NaGaGeBrCl5 (P1)

NaGaGeBrCl5 was derived from RbScGeBr6 (P312) by replacing Sc by Ga, then replacing 83.3% of the Br by Cl in an ordered pattern, then replacing Rb by Na.

Structure relaxed by PBEsol in our DFT code. Also run on that structure: the hybrid HSE06 (VASP) and the hybrid HSE12s (VASP).

Computing times, on virtual CPUs of a shared AMD EPYC server
Method | k-points | One run
PBEsol (our DFT code) | 4×4×3 | 44 s on 1 CPU
HSE06 (VASP) | 2×2×2 | not given
HSE12s (VASP) | 2×2×2 | not given
One run is the wall time to compute the 9-atom cell from scratch, at fixed geometry with those k-points, plus any analysis of its bands, orbitals and charges, which differs between methods.

The formation energy's elemental references include the Br2 molecule. HSE12s is a refit of the screened hybrid HSE06, with more exact exchange of half the range.

The crystal is triclinic, P1 (No. 1), with a = 6.147 Å, b = 6.516 Å, c = 6.559 Å, α = 60.4°, β = 88.6°, γ = 88.0°. Its sites are Ga (0.491, 0.329, 0.337); Ge (0.490, 0.665, 0.665); Cl (0.287, 0.319, 0.044), (0.272, 0.048, 0.634), (0.274, 0.639, 0.321), (0.722, 0.355, 0.614), (0.727, 0.011, 0.369); Br (0.748, 0.613, 0.015); Na (0.990, 0.022, 0.000).

Property | Method and value
Band gap (eV) | PBEsol gives 2.26, HSE06 gives 3.39, HSE12s gives 3.43
Formation energy (eV/atom) | PBEsol gives −1.156
Volume per atom (Å³) | PBEsol gives 25.36
Mean static permittivity | PBEsol gives 14.6
Bulk modulus (GPa) | PBEsol gives 19

In PBEsol the gap is indirect; the valence edge is mainly Cl p and Ge s; the conduction edge is mainly Ga s and Cl p. LDA in the program GPAW disagrees on the volume per atom, giving 23.38 Å³. r2SCAN in our DFT code has no result, as its relaxation didn't settle in 14 steps. SCAN+rVV10 in the program VASP has no result, as its relaxation didn't settle in 14 steps.

At 0 K, PBEsol finds no imaginary vibration at the zone centre.